Relaxed structures: Hf2MoSiC4

In Hf2MoSiC4, every Hf atom was replaced by Zr or Ta. Each began in the structure of Hf2MoSiC4, and the atoms and the lattice relaxed within its symmetry.

Hf2MoSiC4 (P3m1), relaxed in r2SCAN (VASP):
{"group": "P3m1", "cell": {"a": 3.369, "c": 11.159}, "sites": [["C", "1a", 0, 0, 0.5068], ["C", "1a", 0, 0, 0.9999], ["C", "1b", "1/3", "2/3", 0.2703], ["C", "1c", "2/3", "1/3", 0.7284], ["Hf", "1a", 0, 0, 0.1931], ["Hf", "1c", "2/3", "1/3", 0.9305], ["Mo", "1b", "1/3", "2/3", 0.4413], ["Si", "1a", 0, 0, 0.6818]]}

Hf2MoSiC4 (P3m1), relaxed in PBEsol (VASP):
{"group": "P3m1", "cell": {"a": 3.349, "c": 11.126}, "sites": [["C", "1a", 0, 0, 0.0002], ["C", "1a", 0, 0, 0.5065], ["C", "1b", "1/3", "2/3", 0.2704], ["C", "1c", "2/3", "1/3", 0.7282], ["Hf", "1a", 0, 0, 0.1928], ["Hf", "1c", "2/3", "1/3", 0.93], ["Mo", "1b", "1/3", "2/3", 0.4413], ["Si", "1a", 0, 0, 0.6827]]}

Hf2MoSiC4 (P3m1), relaxed in vdW-DF3-opt2 (Quantum ESPRESSO):
{"group": "P3m1", "cell": {"a": 3.363, "c": 11.201}, "sites": [["C", "1a", 0, 0, 0.0002], ["C", "1a", 0, 0, 0.507], ["C", "1b", "1/3", "2/3", 0.27], ["C", "1c", "2/3", "1/3", 0.7287], ["Hf", "1a", 0, 0, 0.1925], ["Hf", "1c", "2/3", "1/3", 0.9302], ["Mo", "1b", "1/3", "2/3", 0.4409], ["Si", "1a", 0, 0, 0.6825]]}

Zr2MoSiC4 (P3m1), relaxed in PBEsol (VASP):
{"group": "P3m1", "cell": {"a": 3.36, "c": 11.243}, "sites": [["C", "1a", 0, 0, 0.0007], ["C", "1a", 0, 0, 0.5067], ["C", "1b", "1/3", "2/3", 0.2739], ["C", "1c", "2/3", "1/3", 0.7254], ["Mo", "1b", "1/3", "2/3", 0.442], ["Si", "1a", 0, 0, 0.681], ["Zr", "1a", 0, 0, 0.1938], ["Zr", "1c", "2/3", "1/3", 0.9284]]}

Zr2MoSiC4 (P3m1), relaxed in vdW-DF3-opt2 (Quantum ESPRESSO):
{"group": "P3m1", "cell": {"a": 3.376, "c": 11.324}, "sites": [["C", "1a", 0, 0, 0.0008], ["C", "1a", 0, 0, 0.5071], ["C", "1b", "1/3", "2/3", 0.2739], ["C", "1c", "2/3", "1/3", 0.7257], ["Mo", "1b", "1/3", "2/3", 0.4418], ["Si", "1a", 0, 0, 0.6809], ["Zr", "1a", 0, 0, 0.1934], ["Zr", "1c", "2/3", "1/3", 0.9284]]}

Ta2MoSiC4 (P3m1), relaxed in PBEsol (VASP) (doubtful: two programs disagree under PBEsol):
{"group": "P3m1", "cell": {"a": 3.253, "c": 11.098}, "sites": [["C", "1a", 0, 0, 0.5148], ["C", "1a", 0, 0, 0.9993], ["C", "1b", "1/3", "2/3", 0.2589], ["C", "1c", "2/3", "1/3", 0.7373], ["Mo", "1b", "1/3", "2/3", 0.436], ["Si", "1a", 0, 0, 0.6868], ["Ta", "1a", 0, 0, 0.1883], ["Ta", "1c", "2/3", "1/3", 0.9306]]}

Ta2MoSiC4 (P3m1), relaxed in vdW-DF3-opt2 (Quantum ESPRESSO):
{"group": "P3m1", "cell": {"a": 3.266, "c": 11.155}, "sites": [["C", "1a", 0, 0, 0.5153], ["C", "1a", 0, 0, 0.9993], ["C", "1b", "1/3", "2/3", 0.258], ["C", "1c", "2/3", "1/3", 0.7379], ["Mo", "1b", "1/3", "2/3", 0.4357], ["Si", "1a", 0, 0, 0.6868], ["Ta", "1a", 0, 0, 0.1881], ["Ta", "1c", "2/3", "1/3", 0.931]]}
